Relaxed structures: AgSe3

In AgSe3, every Ag atom was replaced by Cu, Sb or Bi. Each began in the structure of AgSe3, and the atoms and the lattice relaxed within its symmetry.

AgSe3 (P4/mmm), relaxed in PBEsol (VASP):
{"group": "P4/mmm", "cell": {"a": 2.77, "c": 11.108}, "sites": [["Ag", "1a", 0, 0, 0], ["Se", "1b", 0, 0, 0.5], ["Se", "2g", 0, 0, 0.228]]}

AgSe3 (P4/mmm), relaxed in r2SCAN (VASP):
{"group": "P4/mmm", "cell": {"a": 2.78, "c": 11.966}, "sites": [["Ag", "1a", 0, 0, 0], ["Se", "1b", 0, 0, 0.5], ["Se", "2g", 0, 0, 0.2108]]}

AgSe3 (P4/mmm), relaxed in PBE (SIESTA):
{"group": "P4/mmm", "cell": {"a": 2.835, "c": 11.88}, "sites": [["Ag", "1a", 0, 0, 0], ["Se", "1b", 0, 0, 0.5], ["Se", "2g", 0, 0, 0.2169]]}

CuSe3 (P4/mmm), unstable to distortion according to a learned potential, relaxed in PBEsol (VASP):
{"group": "P4/mmm", "cell": {"a": 2.719, "c": 11.299}, "sites": [["Cu", "1a", 0, 0, 0], ["Se", "1b", 0, 0, 0.5], ["Se", "2g", 0, 0, 0.2028]]}

CuSe3 (P4/mmm), unstable to distortion according to a learned potential, relaxed in PBE (SIESTA):
{"group": "P4/mmm", "cell": {"a": 2.793, "c": 12.016}, "sites": [["Cu", "1a", 0, 0, 0], ["Se", "1b", 0, 0, 0.5], ["Se", "2g", 0, 0, 0.1952]]}

SbSe3 (P4/mmm), relaxed in PBE+D3(BJ) (GPAW):
{"group": "P4/mmm", "cell": {"a": 2.887, "c": 11.342}, "sites": [["Sb", "1a", 0, 0, 0], ["Se", "1b", 0, 0, 0.5], ["Se", "2g", 0, 0, 0.2516]]}

SbSe3 (P4/mmm), relaxed in r2SCAN (VASP):
{"group": "P4/mmm", "cell": {"a": 2.915, "c": 11.419}, "sites": [["Sb", "1a", 0, 0, 0], ["Se", "1b", 0, 0, 0.5], ["Se", "2g", 0, 0, 0.2497]]}

SbSe3 (P4/mmm), relaxed in PBE (SIESTA):
{"group": "P4/mmm", "cell": {"a": 2.954, "c": 11.758}, "sites": [["Sb", "1a", 0, 0, 0], ["Se", "1b", 0, 0, 0.5], ["Se", "2g", 0, 0, 0.2472]]}

BiSe3 (P4/mmm), unstable to distortion according to a learned potential, relaxed in PBEsol (VASP):
{"group": "P4/mmm", "cell": {"a": 2.987, "c": 11.295}, "sites": [["Bi", "1a", 0, 0, 0], ["Se", "1b", 0, 0, 0.5], ["Se", "2g", 0, 0, 0.2646]]}

BiSe3 (P4/mmm), unstable to distortion according to a learned potential, relaxed in PBE (SIESTA):
{"group": "P4/mmm", "cell": {"a": 3.068, "c": 11.585}, "sites": [["Bi", "1a", 0, 0, 0], ["Se", "1b", 0, 0, 0.5], ["Se", "2g", 0, 0, 0.262]]}

SbSe3 (P4/mmm), held on the lattice of AgSe3, relaxed in PBEsol (VASP):
{"group": "P4/mmm", "cell": {"a": 2.77, "c": 11.109}, "sites": [["Sb", "1a", 0, 0, 0], ["Se", "1b", 0, 0, 0.5], ["Se", "2g", 0, 0, 0.2521]]}

SbSe3 (P4/mmm), held on the lattice of AgSe3, relaxed in PBE+D3(BJ) (GPAW):
{"group": "P4/mmm", "cell": {"a": 2.776, "c": 11.147}, "sites": [["Sb", "1a", 0, 0, 0], ["Se", "1b", 0, 0, 0.5], ["Se", "2g", 0, 0, 0.2512]]}

SbSe3 (P4/mmm), held on the lattice of AgSe3, relaxed in PBE (SIESTA):
{"group": "P4/mmm", "cell": {"a": 2.835, "c": 11.88}, "sites": [["Sb", "1a", 0, 0, 0], ["Se", "1b", 0, 0, 0.5], ["Se", "2g", 0, 0, 0.2426]]}
